Computed properties of NbPtZn (P-6m2)

This crystal was built from NbIrZn (P-6m2) by replacing Ir by Pt.

Structure relaxed by r2SCAN in our DFT code. Relaxed separately: the hybrid HSE06 (our DFT code).

Computing times, on virtual CPUs of a shared AMD EPYC server
Method | k-points | One run
r2SCAN (our DFT code) | 10×10×13 | 48 s on 1 CPU
revTPSS (VASP) | 10×10×13 | not given
HISS (our DFT code) | 8×8×11 | 95 s on 2 CPUs
HSE06 (our DFT code) | 8×8×11 | 75 s on 2 CPUs
PBEsol+DMFT (w2dynamics) | 22×16×16 | not given
One run is the wall time to compute the 3-atom cell from scratch, at fixed geometry with those k-points, plus any analysis of its bands, orbitals and charges, which differs between methods. DMFT's k-points and times are for primitive cells, which can have fewer atoms, and one run covers its bands and all the iterations of its loop.

The plasma energy is the unscreened one, from the bands' slopes on the Fermi surface, which was sampled on a fine grid of its own, and not on the k-mesh. It is not the plasmon's energy, which is shifted by transitions between bands. Among metals that have been measured, Drude fits to optical data mostly come within 10% of such values for simple and noble metals. They are up to about 40% lower for transition metals and their compounds, and lower still for strongly correlated ones. The mean over directions is a root mean square, and can be far from the value in any one direction: here the values in the basal plane and along c differ by a factor of up to 1.8. Spin-orbit coupling can matter with Pt: in tests on metals with 5d elements, it lowered the plasma energy by 5% typically and 17% at most. The resistivity is only the part that phonons cause in a perfect, ordered crystal, by the Boltzmann equation with harmonic phonons and no thermal expansion. In tests, half of 74 compounds measured 1.1 to 2 times r2SCAN's value, or 1.2 to 2.1 times PBEsol's, in part from their defects. A quarter measured more, carbides often several times as much, and a few about a third less than was computed. Spin-orbit coupling is left out, and can matter with Pt: in tests with Ta, W, Re, Ir and Pt, leaving it out put the resistivity 4 to 36% low. The mean over directions is the inverse of the mean conductivity, and is near a polycrystal's value. HSE06 tends to make a metal's bands too wide and its moments too large, so a GGA is often nearer to measurement.

data_NbPtZn
_symmetry_space_group_name_H-M 'P-6m2'
_symmetry_Int_Tables_number 187
_cell_length_a 4.392
_cell_length_b 4.392
_cell_length_c 2.759
_cell_angle_alpha 90
_cell_angle_beta 90
_cell_angle_gamma 120
loop_
_atom_site_label
_atom_site_fract_x
_atom_site_fract_y
_atom_site_fract_z
Zn1 0.6667 0.3333 0.5
Nb1 0 0 0
Pt1 0.3333 0.6667 0.5

Formation energy (eV/atom): r2SCAN gives −0.551, HSE06 gives −0.590
Volume per atom (Å³): r2SCAN gives 15.36, HSE06 gives 15.32
Resistivity from phonons at 300 K (mean over directions), in μΩ cm: r2SCAN gives 18.9
Drude plasma energy (mean over directions), in eV: r2SCAN gives 5.34

It has no band gap in r2SCAN. It has none in HISS or HSE06 either. GAM in the program VASP disagrees on the formation energy, giving −0.332 eV/atom. Dynamical mean-field theory (PBEsol+DMFT in w2dynamics; U = 3 eV and J = 0.48 eV on Nb d) describes the paramagnet at 600 K. Such results depend on U and J. The paramagnet is a Fermi liquid. It has a mass enhancement of 1.1 and no large unscreened d moment.

At 0 K, r2SCAN finds no imaginary vibration in a supercell of 240 atoms.